Relaxed structures: CsTcO4

Films of CsTcO4 were cut with (001) or (100) faces. Each has the bulk's composition, and bare surfaces. The in-plane lattice was held at the bulk's, and all atoms relaxed.

CsTcO4 (I41/a), relaxed in HSE06 (VASP):
{"group": "I4_1/a", "origin": 2, "cell": {"a": 6.093, "c": 14.214}, "sites": [["Cs", "4a", 0, 0.25, 0.125], ["O", "16f", 0.0843, 0.4618, 0.6933], ["Tc", "4b", 0, 0.25, 0.625]]}

CsTcO4 (I41/a), relaxed in PBEsol (Quantum ESPRESSO):
{"group": "I4_1/a", "origin": 2, "cell": {"a": 5.98, "c": 13.924}, "sites": [["Cs", "4a", 0, 0.25, 0.125], ["O", "16f", 0.0933, 0.4665, 0.6957], ["Tc", "4b", 0, 0.25, 0.625]]}

The (001) surface of CsTcO4 (I41/a), 13.9 Å film, relaxed in HSE06 (VASP):
24
Lattice="6.0937 0 0 0 6.0937 0 0 0 25.4129" pbc="T T F"
O 0.586 1.251 6.452
O 5.507 4.842 6.452
Tc 0 0 7.423
Cs 3.047 3.047 7.356
O 4.821 0.589 8.384
O 1.273 5.505 8.384
O 1.293 2.531 9.926
O 4.801 3.563 9.926
Cs 3.047 0 10.939
Tc 0 3.047 10.893
O 5.582 1.759 11.867
O 0.512 4.335 11.867
O 2.535 1.759 13.546
O 3.559 4.335 13.546
Cs 0 0 14.474
Tc 3.047 3.047 14.52
O 4.34 2.531 15.486
O 1.754 3.563 15.486
O 1.774 0.589 17.029
O 4.32 5.505 17.029
Tc 3.047 0 17.99
Cs 0 3.047 18.057
O 3.633 1.251 18.961
O 2.461 4.842 18.961

The (001) surface of CsTcO4 (I41/a), 13.9 Å film, relaxed in PBEsol (Quantum ESPRESSO):
24
Lattice="5.9797 0 0 0 5.9797 0 0 0 25.4129" pbc="T T F"
O 0.615 1.258 6.552
O 5.364 4.721 6.552
Cs 2.99 2.99 7.441
Tc 0 0 7.541
O 4.698 0.624 8.514
O 1.281 5.355 8.514
O 1.301 2.433 9.933
O 4.679 3.547 9.933
Tc 0 2.99 10.913
Cs 2.99 0 10.982
O 5.43 1.696 11.903
O 0.55 4.284 11.903
O 2.44 1.696 13.51
O 3.539 4.284 13.51
Cs 0 0 14.431
Tc 2.99 2.99 14.5
O 4.29 2.433 15.48
O 1.689 3.547 15.48
O 1.709 0.624 16.898
O 4.271 5.355 16.898
Tc 2.99 0 17.872
Cs 0 2.99 17.972
O 3.605 1.258 18.861
O 2.375 4.721 18.861

The (100) surface of CsTcO4 (I41/a), 9.0 Å film, relaxed in HSE06 (VASP):
36
Lattice="14.2021 0 0 0 6.0937 0 0 0 21.569" pbc="T T F"
O 0.534 3.033 6.354
O 3.016 6.08 6.354
O 5.399 0.389 7.679
O 12.353 3.436 7.679
Tc 13.911 2.743 7.77
Tc 3.841 5.79 7.77
O 13.721 1.065 8.007
O 4.031 4.111 8.007
Cs 6.764 3 8.089
Cs 10.988 6.047 8.089
O 2.992 0.352 9.093
O 0.559 3.399 9.093
O 8.153 0.059 9.403
O 9.599 3.106 9.403
O 11.534 1.648 10.727
O 6.218 4.695 10.727
Cs 0.342 0 10.785
Tc 7.175 0 10.785
O 6.218 1.398 10.842
Cs 3.209 3.047 10.785
Tc 10.577 3.047 10.785
O 11.534 4.445 10.842
O 9.599 2.988 12.167
O 8.153 6.035 12.167
O 0.559 2.695 12.476
O 2.992 5.742 12.476
Cs 10.988 0.047 13.48
Cs 6.764 3.094 13.48
O 4.031 1.982 13.562
O 13.721 5.029 13.562
Tc 3.841 0.303 13.799
Tc 13.911 3.35 13.799
O 12.353 2.658 13.89
O 5.399 5.704 13.89
O 3.016 0.013 15.216
O 0.534 3.06 15.216

The (100) surface of CsTcO4 (I41/a), 9.0 Å film, relaxed in PBEsol (Quantum ESPRESSO):
36
Lattice="13.9238 0 0 0 5.9797 0 0 0 21.569" pbc="T T F"
O 2.996 0.055 6.386
O 0.485 3.045 6.386
O 5.404 0.294 7.797
Tc 13.618 2.66 7.832
O 12.001 3.284 7.797
Tc 3.787 5.65 7.832
O 13.507 0.943 8.015
O 3.897 3.933 8.015
Cs 6.626 2.956 8.161
Cs 10.779 5.946 8.161
O 2.929 0.329 9.18
O 0.551 3.319 9.18
O 8.001 0.063 9.387
O 9.404 3.053 9.387
O 11.369 1.566 10.723
O 6.036 4.556 10.723
Cs 0.34 0 10.785
Tc 7.003 0 10.785
O 6.036 1.424 10.846
Cs 3.141 2.99 10.785
Tc 10.402 2.99 10.785
O 11.369 4.414 10.846
O 9.404 2.926 12.182
O 8.001 5.916 12.182
O 0.551 2.661 12.389
O 2.929 5.651 12.389
Cs 10.779 0.033 13.408
Cs 6.626 3.023 13.408
O 3.897 2.046 13.554
O 13.507 5.036 13.554
Tc 3.787 0.33 13.737
Tc 13.618 3.319 13.737
O 12.001 2.696 13.772
O 5.404 5.686 13.772
O 0.485 2.935 15.183
O 2.996 5.925 15.183

The (100) surface of CsTcO4 (I41/a), 9.0 Å film, relaxed in r2SCAN (VASP):
36
Lattice="14.0687 0 0 0 6.0059 0 0 0 21.569" pbc="T T F"
O 3.019 0.093 6.387
O 0.499 3.096 6.387
O 5.42 0.263 7.794
Tc 13.783 2.662 7.811
O 12.166 3.266 7.794
Tc 3.803 5.665 7.811
O 13.69 0.95 7.946
O 3.896 3.952 7.946
Cs 6.699 2.977 8.11
Cs 10.887 5.98 8.11
O 2.961 0.285 9.173
O 0.556 3.288 9.173
O 8.057 0.064 9.394
O 9.529 3.067 9.394
O 11.488 1.588 10.721
O 6.098 4.591 10.721
Cs 0.327 0 10.785
Tc 7.063 0 10.785
O 6.098 1.415 10.848
Cs 3.19 3.003 10.785
Tc 10.523 3.003 10.785
O 11.488 4.418 10.848
O 9.529 2.939 12.175
O 8.057 5.942 12.175
O 0.556 2.718 12.396
O 2.961 5.721 12.396
Cs 10.887 0.026 13.459
Cs 6.699 3.028 13.459
O 3.896 2.053 13.623
O 13.69 5.056 13.623
Tc 3.803 0.341 13.758
O 12.166 2.74 13.775
Tc 13.783 3.343 13.758
O 5.42 5.742 13.775
O 0.499 2.91 15.182
O 3.019 5.913 15.182
